Relaxed structures: Mg4Pt3AuGa2

Biaxial strain was applied to Mg4Pt3AuGa2 in the (001) plane. Positive strain is tensile. Indices refer to the conventional cell of the ordered crystal (C2). The atoms and the rest of the lattice relaxed, so that the only stress is the imposed one.

Mg4Pt3AuGa2 (C2), relaxed in r2SCAN+SOC (our DFT code):
{"group": "C2", "cell": {"a": 8.872, "b": 5.458, "c": 8.275, "beta": 118.1}, "sites": [["Au", "2a", 0, 0.2707, 0], ["Ga", "4c", 0.0102, 0.9925, 0.7502], ["Mg", "4c", 0.1894, 0.496, 0.8384], ["Mg", "4c", 0.1944, 0.5047, 0.3545], ["Pt", "2a", 0, 0.7564, 0], ["Pt", "2b", 0, 0.2532, 0.5], ["Pt", "2b", 0, 0.7334, 0.5]]}

Mg4Pt3AuGa2 (C2), relaxed in HSE12s (our DFT code):
{"group": "C2", "cell": {"a": 8.878, "b": 5.494, "c": 8.282, "beta": 118.28}, "sites": [["Au", "2a", 0, 0.273, 0], ["Ga", "4c", 0.0151, 0.9917, 0.7526], ["Mg", "4c", 0.1892, 0.495, 0.8354], ["Mg", "4c", 0.1939, 0.5051, 0.3576], ["Pt", "2a", 0, 0.7585, 0], ["Pt", "2b", 0, 0.2507, 0.5], ["Pt", "2b", 0, 0.7343, 0.5]]}

Mg4Pt3AuGa2 (C2), relaxed in HSE06 (our DFT code):
{"group": "C2", "cell": {"a": 8.886, "b": 5.491, "c": 8.302, "beta": 118.31}, "sites": [["Au", "2a", 0, 0.2726, 0], ["Ga", "4c", 0.0139, 0.992, 0.7519], ["Mg", "4c", 0.1891, 0.4953, 0.8362], ["Mg", "4c", 0.1939, 0.5049, 0.3567], ["Pt", "2a", 0, 0.7581, 0], ["Pt", "2b", 0, 0.2513, 0.5], ["Pt", "2b", 0, 0.7338, 0.5]]}

Mg4Pt3AuGa2 (C2), relaxed in WC (SIESTA):
{"group": "C2", "cell": {"a": 8.869, "b": 5.483, "c": 8.326, "beta": 118.33}, "sites": [["Au", "2a", 0, 0.2727, 0], ["Ga", "4c", 0.011, 0.993, 0.7509], ["Mg", "4c", 0.1904, 0.4956, 0.8381], ["Mg", "4c", 0.1948, 0.5038, 0.3553], ["Pt", "2a", 0, 0.7551, 0], ["Pt", "2b", 0, 0.2545, 0.5], ["Pt", "2b", 0, 0.7329, 0.5]]}

Mg4Pt3AuGa2 (C2), +1% biaxial strain in the (001) plane, relaxed in r2SCAN (our DFT code):
{"group": "C2", "cell": {"a": 8.955, "b": 5.537, "c": 8.221, "beta": 118.49}, "sites": [["Au", "2a", 0, 0.2724, 0], ["Ga", "4c", 0.0147, 0.9918, 0.7526], ["Mg", "4c", 0.19, 0.4951, 0.8383], ["Mg", "4c", 0.1947, 0.506, 0.3571], ["Pt", "2a", 0, 0.7561, 0], ["Pt", "2b", 0, 0.2528, 0.5], ["Pt", "2b", 0, 0.733, 0.5]]}

Mg4Pt3AuGa2 (C2), +1% biaxial strain in the (001) plane, relaxed in PBEsol (our DFT code):
{"group": "C2", "cell": {"a": 8.941, "b": 5.512, "c": 8.211, "beta": 118.51}, "sites": [["Au", "2a", 0, 0.2713, 0], ["Ga", "4c", 0.0133, 0.9926, 0.7522], ["Mg", "4c", 0.1906, 0.4958, 0.839], ["Mg", "4c", 0.1949, 0.5053, 0.3567], ["Pt", "2a", 0, 0.7544, 0], ["Pt", "2b", 0, 0.2538, 0.5], ["Pt", "2b", 0, 0.7332, 0.5]]}

Mg4Pt3AuGa2 (C2), +1% biaxial strain in the (001) plane, relaxed in r2SCAN+SOC (our DFT code):
{"group": "C2", "cell": {"a": 8.96, "b": 5.513, "c": 8.225, "beta": 118.42}, "sites": [["Au", "2a", 0, 0.2712, 0], ["Ga", "4c", 0.0118, 0.9922, 0.7511], ["Mg", "4c", 0.1898, 0.4954, 0.8391], ["Mg", "4c", 0.1947, 0.5058, 0.3557], ["Pt", "2a", 0, 0.7559, 0], ["Pt", "2b", 0, 0.2533, 0.5], ["Pt", "2b", 0, 0.7329, 0.5]]}

Mg4Pt3AuGa2 (C2), +1% biaxial strain in the (001) plane, relaxed in HSE12s (our DFT code):
{"group": "C2", "cell": {"a": 8.968, "b": 5.549, "c": 8.231, "beta": 118.59}, "sites": [["Au", "2a", 0, 0.2735, 0], ["Ga", "4c", 0.0174, 0.9913, 0.7539], ["Mg", "4c", 0.1896, 0.4945, 0.8357], ["Mg", "4c", 0.194, 0.5061, 0.359], ["Pt", "2a", 0, 0.7581, 0], ["Pt", "2b", 0, 0.2505, 0.5], ["Pt", "2b", 0, 0.7341, 0.5]]}

Mg4Pt3AuGa2 (C2), +1% biaxial strain in the (001) plane, relaxed in HSE06 (our DFT code):
{"group": "C2", "cell": {"a": 8.974, "b": 5.546, "c": 8.246, "beta": 118.59}, "sites": [["Au", "2a", 0, 0.2732, 0], ["Ga", "4c", 0.0165, 0.9916, 0.7534], ["Mg", "4c", 0.1896, 0.4947, 0.8365], ["Mg", "4c", 0.194, 0.506, 0.3583], ["Pt", "2a", 0, 0.7577, 0], ["Pt", "2b", 0, 0.2511, 0.5], ["Pt", "2b", 0, 0.7335, 0.5]]}

Mg4Pt3AuGa2 (C2), +1% biaxial strain in the (001) plane, relaxed in WC (SIESTA):
{"group": "C2", "cell": {"a": 8.958, "b": 5.538, "c": 8.277, "beta": 118.69}, "sites": [["Au", "2a", 0, 0.2732, 0], ["Ga", "4c", 0.0131, 0.9928, 0.7521], ["Mg", "4c", 0.191, 0.4952, 0.8388], ["Mg", "4c", 0.195, 0.5047, 0.3569], ["Pt", "2a", 0, 0.7545, 0], ["Pt", "2b", 0, 0.2545, 0.5], ["Pt", "2b", 0, 0.7326, 0.5]]}

Mg4Pt3AuGa2 (C2), +2% biaxial strain in the (001) plane, relaxed in r2SCAN (our DFT code):
{"group": "C2", "cell": {"a": 9.043, "b": 5.591, "c": 8.178, "beta": 118.88}, "sites": [["Au", "2a", 0, 0.273, 0], ["Ga", "4c", 0.0161, 0.9915, 0.7535], ["Mg", "4c", 0.1903, 0.4944, 0.8389], ["Mg", "4c", 0.1948, 0.5071, 0.3584], ["Pt", "2a", 0, 0.7556, 0], ["Pt", "2b", 0, 0.2527, 0.5], ["Pt", "2b", 0, 0.7326, 0.5]]}

Mg4Pt3AuGa2 (C2), +2% biaxial strain in the (001) plane, relaxed in PBEsol (our DFT code):
{"group": "C2", "cell": {"a": 9.03, "b": 5.567, "c": 8.167, "beta": 118.86}, "sites": [["Au", "2a", 0, 0.2718, 0], ["Ga", "4c", 0.0146, 0.9923, 0.753], ["Mg", "4c", 0.191, 0.4953, 0.8397], ["Mg", "4c", 0.1951, 0.5063, 0.358], ["Pt", "2a", 0, 0.7538, 0], ["Pt", "2b", 0, 0.2538, 0.5], ["Pt", "2b", 0, 0.7329, 0.5]]}

Mg4Pt3AuGa2 (C2), +2% biaxial strain in the (001) plane, relaxed in r2SCAN+SOC (our DFT code):
{"group": "C2", "cell": {"a": 9.048, "b": 5.568, "c": 8.177, "beta": 118.73}, "sites": [["Au", "2a", 0, 0.2717, 0], ["Ga", "4c", 0.0134, 0.9919, 0.752], ["Mg", "4c", 0.1902, 0.4948, 0.8396], ["Mg", "4c", 0.1949, 0.5069, 0.3569], ["Pt", "2a", 0, 0.7554, 0], ["Pt", "2b", 0, 0.2533, 0.5], ["Pt", "2b", 0, 0.7325, 0.5]]}

Mg4Pt3AuGa2 (C2), +2% biaxial strain in the (001) plane, relaxed in HSE12s (our DFT code):
{"group": "C2", "cell": {"a": 9.056, "b": 5.604, "c": 8.195, "beta": 119.0}, "sites": [["Au", "2a", 0, 0.274, 0], ["Ga", "4c", 0.0179, 0.991, 0.7544], ["Mg", "4c", 0.1897, 0.4938, 0.836], ["Mg", "4c", 0.1939, 0.5073, 0.3599], ["Pt", "2a", 0, 0.7577, 0], ["Pt", "2b", 0, 0.2502, 0.5], ["Pt", "2b", 0, 0.7338, 0.5]]}

Mg4Pt3AuGa2 (C2), +2% biaxial strain in the (001) plane, relaxed in HSE06 (our DFT code):
{"group": "C2", "cell": {"a": 9.063, "b": 5.601, "c": 8.21, "beta": 118.99}, "sites": [["Au", "2a", 0, 0.2738, 0], ["Ga", "4c", 0.0171, 0.9912, 0.7539], ["Mg", "4c", 0.1897, 0.4941, 0.8369], ["Mg", "4c", 0.1941, 0.5071, 0.3593], ["Pt", "2a", 0, 0.7574, 0], ["Pt", "2b", 0, 0.2509, 0.5], ["Pt", "2b", 0, 0.7332, 0.5]]}

Mg4Pt3AuGa2 (C2), +2% biaxial strain in the (001) plane, relaxed in WC (SIESTA):
{"group": "C2", "cell": {"a": 9.046, "b": 5.593, "c": 8.229, "beta": 119.04}, "sites": [["Au", "2a", 0, 0.2736, 0], ["Ga", "4c", 0.0142, 0.9926, 0.7529], ["Mg", "4c", 0.1914, 0.4946, 0.8397], ["Mg", "4c", 0.1951, 0.5057, 0.358], ["Pt", "2a", 0, 0.7537, 0], ["Pt", "2b", 0, 0.2547, 0.5], ["Pt", "2b", 0, 0.7322, 0.5]]}

Mg4Pt3AuGa2 (C2), +3% biaxial strain in the (001) plane, relaxed in r2SCAN (our DFT code):
{"group": "C2", "cell": {"a": 9.132, "b": 5.646, "c": 8.134, "beta": 119.21}, "sites": [["Au", "2a", 0, 0.2735, 0], ["Ga", "4c", 0.0169, 0.9912, 0.7542], ["Mg", "4c", 0.1905, 0.4937, 0.8394], ["Mg", "4c", 0.1949, 0.5084, 0.3594], ["Pt", "2a", 0, 0.7549, 0], ["Pt", "2b", 0, 0.2526, 0.5], ["Pt", "2b", 0, 0.7323, 0.5]]}

Mg4Pt3AuGa2 (C2), +3% biaxial strain in the (001) plane, relaxed in PBEsol (our DFT code):
{"group": "C2", "cell": {"a": 9.118, "b": 5.621, "c": 8.123, "beta": 119.2}, "sites": [["Au", "2a", 0, 0.2723, 0], ["Ga", "4c", 0.0152, 0.9921, 0.7536], ["Mg", "4c", 0.1913, 0.4947, 0.8403], ["Mg", "4c", 0.1953, 0.5074, 0.359], ["Pt", "2a", 0, 0.7531, 0], ["Pt", "2b", 0, 0.2538, 0.5], ["Pt", "2b", 0, 0.7325, 0.5]]}

Mg4Pt3AuGa2 (C2), +3% biaxial strain in the (001) plane, relaxed in r2SCAN+SOC (our DFT code):
{"group": "C2", "cell": {"a": 9.137, "b": 5.623, "c": 8.135, "beta": 119.11}, "sites": [["Au", "2a", 0, 0.2723, 0], ["Ga", "4c", 0.0145, 0.9916, 0.7528], ["Mg", "4c", 0.1904, 0.4941, 0.8401], ["Mg", "4c", 0.1949, 0.5081, 0.3581], ["Pt", "2a", 0, 0.7548, 0], ["Pt", "2b", 0, 0.2531, 0.5], ["Pt", "2b", 0, 0.7321, 0.5]]}

Mg4Pt3AuGa2 (C2), +3% biaxial strain in the (001) plane, relaxed in HSE12s (our DFT code):
{"group": "C2", "cell": {"a": 9.145, "b": 5.659, "c": 8.158, "beta": 119.31}, "sites": [["Au", "2a", 0, 0.2745, 0], ["Ga", "4c", 0.0186, 0.9907, 0.755], ["Mg", "4c", 0.1898, 0.493, 0.8363], ["Mg", "4c", 0.1938, 0.5086, 0.3608], ["Pt", "2a", 0, 0.7572, 0], ["Pt", "2b", 0, 0.2499, 0.5], ["Pt", "2b", 0, 0.7336, 0.5]]}

Mg4Pt3AuGa2 (C2), +3% biaxial strain in the (001) plane, relaxed in HSE06 (our DFT code):
{"group": "C2", "cell": {"a": 9.152, "b": 5.656, "c": 8.172, "beta": 119.32}, "sites": [["Au", "2a", 0, 0.2744, 0], ["Ga", "4c", 0.0179, 0.9909, 0.7545], ["Mg", "4c", 0.1899, 0.4933, 0.8372], ["Mg", "4c", 0.1939, 0.5084, 0.3602], ["Pt", "2a", 0, 0.7569, 0], ["Pt", "2b", 0, 0.2506, 0.5], ["Pt", "2b", 0, 0.7329, 0.5]]}

Mg4Pt3AuGa2 (C2), +3% biaxial strain in the (001) plane, relaxed in WC (SIESTA):
{"group": "C2", "cell": {"a": 9.135, "b": 5.647, "c": 8.186, "beta": 119.39}, "sites": [["Au", "2a", 0, 0.274, 0], ["Ga", "4c", 0.0148, 0.9924, 0.7535], ["Mg", "4c", 0.1918, 0.4941, 0.8404], ["Mg", "4c", 0.1951, 0.5068, 0.3589], ["Pt", "2a", 0, 0.7528, 0], ["Pt", "2b", 0, 0.2547, 0.5], ["Pt", "2b", 0, 0.7319, 0.5]]}

Mg4Pt3AuGa2 (C2), +3% biaxial strain in the (001) plane, other dimensions held, relaxed in r2SCAN (our DFT code):
{"group": "C2", "cell": {"a": 9.132, "b": 5.646, "c": 8.331, "beta": 118.88}, "sites": [["Au", "2a", 0, 0.2759, 0], ["Ga", "4c", 0.0135, 0.9901, 0.7513], ["Mg", "4c", 0.1894, 0.4934, 0.8366], ["Mg", "4c", 0.1942, 0.5072, 0.3578], ["Pt", "2a", 0, 0.7607, 0], ["Pt", "2b", 0, 0.2502, 0.5], ["Pt", "2b", 0, 0.7317, 0.5]]}

Mg4Pt3AuGa2 (C2), +3% biaxial strain in the (001) plane, other dimensions held, relaxed in PBEsol (our DFT code):
{"group": "C2", "cell": {"a": 9.118, "b": 5.621, "c": 8.32, "beta": 118.9}, "sites": [["Au", "2a", 0, 0.2742, 0], ["Ga", "4c", 0.0117, 0.9911, 0.7508], ["Mg", "4c", 0.1902, 0.4946, 0.8378], ["Mg", "4c", 0.1946, 0.5062, 0.3573], ["Pt", "2a", 0, 0.7583, 0], ["Pt", "2b", 0, 0.2516, 0.5], ["Pt", "2b", 0, 0.7321, 0.5]]}

Mg4Pt3AuGa2 (C2), +3% biaxial strain in the (001) plane, other dimensions held, relaxed in r2SCAN+SOC (our DFT code):
{"group": "C2", "cell": {"a": 9.137, "b": 5.623, "c": 8.33, "beta": 118.81}, "sites": [["Au", "2a", 0, 0.2744, 0], ["Ga", "4c", 0.0111, 0.9906, 0.7501], ["Mg", "4c", 0.1892, 0.4938, 0.8375], ["Mg", "4c", 0.1942, 0.5071, 0.3564], ["Pt", "2a", 0, 0.7603, 0], ["Pt", "2b", 0, 0.2508, 0.5], ["Pt", "2b", 0, 0.7317, 0.5]]}

Mg4Pt3AuGa2 (C2), +3% biaxial strain in the (001) plane, other dimensions held, relaxed in HSE12s (our DFT code):
{"group": "C2", "cell": {"a": 9.145, "b": 5.659, "c": 8.337, "beta": 118.98}, "sites": [["Au", "2a", 0, 0.2772, 0], ["Ga", "4c", 0.0157, 0.9898, 0.7525], ["Mg", "4c", 0.1892, 0.4927, 0.8336], ["Mg", "4c", 0.1933, 0.5073, 0.3598], ["Pt", "2a", 0, 0.7627, 0], ["Pt", "2b", 0, 0.2475, 0.5], ["Pt", "2b", 0, 0.7331, 0.5]]}

Mg4Pt3AuGa2 (C2), +3% biaxial strain in the (001) plane, other dimensions held, relaxed in HSE06 (our DFT code):
{"group": "C2", "cell": {"a": 9.152, "b": 5.656, "c": 8.357, "beta": 119.02}, "sites": [["Au", "2a", 0, 0.277, 0], ["Ga", "4c", 0.0148, 0.99, 0.7519], ["Mg", "4c", 0.1891, 0.493, 0.8346], ["Mg", "4c", 0.1935, 0.5071, 0.3591], ["Pt", "2a", 0, 0.7625, 0], ["Pt", "2b", 0, 0.2482, 0.5], ["Pt", "2b", 0, 0.7323, 0.5]]}

Mg4Pt3AuGa2 (C2), +3% biaxial strain in the (001) plane, other dimensions held, relaxed in WC (SIESTA):
{"group": "C2", "cell": {"a": 9.135, "b": 5.647, "c": 8.382, "beta": 119.04}, "sites": [["Au", "2a", 0, 0.2756, 0], ["Ga", "4c", 0.0119, 0.9917, 0.7512], ["Mg", "4c", 0.1908, 0.4938, 0.8374], ["Mg", "4c", 0.1945, 0.5056, 0.3574], ["Pt", "2a", 0, 0.7575, 0], ["Pt", "2b", 0, 0.2529, 0.5], ["Pt", "2b", 0, 0.7317, 0.5]]}
